Relaxed structures: MoGeSi

One point defect at a time was put into MoGeSi: Mo-on-Ge antisite; Mo vacancy; Ge-on-Mo antisite. The perfect cell has 27 atoms. Its lattice was held, and the atoms relaxed.

A neutral Mo-on-Ge antisite in MoGeSi (I4mm), 27-atom cell, relaxed in LDA (Quantum ESPRESSO):
{"group": "I4mm", "cell": {"a": 9.674, "c": 7.955}, "sites": [["Ge", "8c", 0.1669, 0.1669, 0.502], ["Ge", "8d", 0, 0.3327, 0.9999], ["Mo", "2a", 0, 0, 0.002], ["Mo", "2a", 0, 0, 0.6752], ["Mo", "8c", 0.1669, 0.1669, 0.1703], ["Mo", "8d", 0, 0.3341, 0.6687], ["Si", "2a", 0, 0, 0.3265], ["Si", "8c", 0.1655, 0.1655, 0.8289], ["Si", "8d", 0, 0.3342, 0.3293]]}

A neutral Mo vacancy in MoGeSi (I4mm), 27-atom cell, relaxed in LDA (Quantum ESPRESSO):
{"group": "I4mm", "cell": {"a": 9.674, "c": 7.955}, "sites": [["Ge", "2a", 0, 0, 0.3269], ["Ge", "8c", 0.1612, 0.1612, 0.8411], ["Ge", "8d", 0, 0.3325, 0.3342], ["Mo", "8c", 0.1657, 0.1657, 0.5027], ["Mo", "8d", 0, 0.335, 0.003], ["Si", "2a", 0, 0, 0.6497], ["Si", "8c", 0.1699, 0.1699, 0.1606], ["Si", "8d", 0, 0.332, 0.6635]]}

A neutral Ge-on-Mo antisite in MoGeSi (I4mm), 27-atom cell, relaxed in LDA (Quantum ESPRESSO):
{"group": "I4mm", "cell": {"a": 9.674, "c": 7.955}, "sites": [["Ge", "2a", 0, 0, 0.3366], ["Ge", "2a", 0, 0, 0.998], ["Ge", "8c", 0.1716, 0.1716, 0.8337], ["Ge", "8d", 0, 0.3331, 0.3346], ["Mo", "8c", 0.1662, 0.1662, 0.5036], ["Mo", "8d", 0, 0.3356, 0.0035], ["Si", "2a", 0, 0, 0.6532], ["Si", "8c", 0.1719, 0.1719, 0.1643], ["Si", "8d", 0, 0.3326, 0.6634]]}
